Relaxed structures: ZnCr2O4

The atoms and the lattice relaxed at zero pressure.

ZnCr2O4 (I41/amd), spin-polarized, relaxed in PBE+U (VASP):
{"group": "I4_1/amd", "origin": 2, "cell": {"a": 6.002, "c": 8.444}, "sites": [["Cr", "8c", 0, 0, 0], ["O", "16h", 0, 0.0234, 0.7603], ["Zn", "4b", 0, 0.25, 0.375]]}
